Relaxed structures: Li2FeCoO4

Films of Li2FeCoO4 with (010) faces were cut to different thicknesses. Each has the bulk's composition, and bare surfaces. Indices refer to the conventional cell of the ordered crystal (C2/m). On the hexagonal axes of the simpler crystal in which Fe and Co aren't told apart, (010) is of the type {11-20}. The in-plane lattice was held at the bulk's, and all atoms relaxed.

Li2FeCoO4 (C2/m), spin-polarized, relaxed in PBEsol (Quantum ESPRESSO):
{"group": "C2/m", "cell": {"a": 9.406, "b": 2.781, "c": 4.933, "beta": 100.13}, "sites": [["Co", "2c", 0, 0, 0.5], ["Fe", "2b", 0, 0.5, 0], ["Li", "4i", 0.2497, 0.5, 0.7461], ["O", "4i", 0.1089, 0.5, 0.3684], ["O", "4i", 0.1102, 0, 0.8656]]}

The (010) surface of Li2FeCoO4 (C2/m), 4.2 Å film, spin-polarized, relaxed in PBEsol (Quantum ESPRESSO):
24
Lattice="4.9325 0.001 0 -1.6566 9.2588 0 0 0 15.7826" pbc="T T F"
O 1.522 0.968 6.525
Li 3.179 2.258 6.496
O 0.093 3.653 6.538
O 3.183 5.607 6.538
Li 0.097 7.002 6.496
O 1.754 8.292 6.525
Fe 0 0 6.653
Co 1.638 4.63 6.684
Co 2.466 0.001 7.891
O 3.975 1.167 7.891
Li 0.789 2.329 7.891
O 2.652 3.42 7.891
Fe -0.828 4.629 7.891
O 0.624 5.84 7.891
Li 2.487 6.931 7.891
O -0.699 8.093 7.891
Fe 0 0 9.13
Co 1.638 4.63 9.099
O 0.093 3.653 9.244
O 3.183 5.607 9.244
O 1.522 0.968 9.258
Li 3.179 2.258 9.286
Li 0.097 7.002 9.286
O 1.754 8.292 9.258

The (010) surface of Li2FeCoO4 (C2/m), 5.6 Å film, spin-polarized, relaxed in PBEsol (Quantum ESPRESSO):
32
Lattice="4.9325 0.001 0 -1.6566 9.2588 0 0 0 17.1739" pbc="T T F"
O 1.58 1.001 6.51
O 0.027 3.594 6.464
O 3.249 5.666 6.464
O 1.696 8.259 6.51
Fe 0 0 6.63
Li 3.171 2.246 6.606
Co 1.638 4.63 6.612
Li 0.105 7.013 6.606
Fe -0.828 4.629 7.694
Li 0.796 2.313 7.787
Li 2.48 6.946 7.787
Co 2.466 0.001 7.851
O 2.554 3.551 7.944
O 0.722 5.709 7.944
O 4.025 1.065 7.972
O -0.749 8.195 7.972
O 1.55 1.08 9.229
O 0.079 3.566 9.202
O 3.197 5.694 9.202
O 1.726 8.18 9.229
Co 1.638 4.63 9.323
Li 3.308 2.317 9.387
Li -0.032 6.943 9.387
Fe 0 0 9.48
Fe -0.828 4.629 10.544
Co 2.466 0.001 10.562
Li 0.933 2.384 10.568
Li 2.343 6.876 10.568
O 4.077 1.036 10.71
O 2.524 3.63 10.663
O 0.751 5.63 10.663
O -0.801 8.224 10.71
